Relaxed structures: BaCuP

Films of BaCuP with (11-20) faces were cut to different thicknesses. Each has the bulk's composition, and bare surfaces. Indices refer to the conventional cell of the ordered crystal (P63/mmc). The in-plane lattice was held at the bulk's, and all atoms relaxed.

The (11-20) surface of BaCuP (P63/mmc), 4.2 Å film, relaxed in PBE (Quantum ESPRESSO):
12
Lattice="9.2414 0 0 0 7.287 0 0 0 15.1132" pbc="T T F"
Ba 0 3.644 6.346
Ba 4.621 3.644 6.346
P 6.931 1.266 6.621
P 2.31 6.021 6.621
Cu 2.31 0.919 6.841
Cu 6.931 6.368 6.841
Cu 6.931 2.724 8.272
Cu 2.31 4.563 8.272
P 2.31 2.377 8.492
P 6.931 4.91 8.492
Ba 0 0 8.767
Ba 4.621 0 8.767

The (11-20) surface of BaCuP (P63/mmc), 6.3 Å film, relaxed in PBE (Quantum ESPRESSO):
18
Lattice="9.2414 0 0 0 7.287 0 0 0 17.2263" pbc="T T F"
Ba 0 3.644 6.372
Ba 4.621 3.644 6.372
P 6.931 1.358 6.507
P 2.31 5.929 6.507
Cu 2.31 0.873 6.941
Cu 6.931 6.415 6.941
Ba 0 0 8.613
Ba 4.621 0 8.613
Cu 6.931 2.395 8.613
P 2.31 2.546 8.613
P 6.931 4.741 8.613
Cu 2.31 4.892 8.613
Cu 2.31 0.873 10.286
Cu 6.931 6.415 10.286
P 6.931 1.358 10.72
P 2.31 5.929 10.72
Ba 0 3.644 10.855
Ba 4.621 3.644 10.855

The (11-20) surface of BaCuP (P63/mmc), 8.5 Å film, relaxed in PBE (Quantum ESPRESSO):
24
Lattice="9.2414 0 0 0 7.287 0 0 0 19.3395" pbc="T T F"
Ba 0 3.644 6.343
Ba 4.621 3.644 6.343
P 6.931 1.349 6.598
P 2.31 5.938 6.598
Cu 2.31 0.882 6.894
Cu 6.931 6.406 6.894
P 2.31 2.48 8.532
P 6.931 4.807 8.532
Cu 6.931 2.437 8.641
Cu 2.31 4.851 8.641
Ba 0 0 8.673
Ba 4.621 0 8.673
Cu 2.31 1.207 10.699
Ba 0 3.644 10.667
Ba 4.621 3.644 10.667
Cu 6.931 6.08 10.699
P 6.931 1.164 10.807
P 2.31 6.124 10.807
Cu 6.931 2.762 12.445
Cu 2.31 4.525 12.445
P 2.31 2.295 12.741
P 6.931 4.992 12.741
Ba 0 0 12.997
Ba 4.621 0 12.997
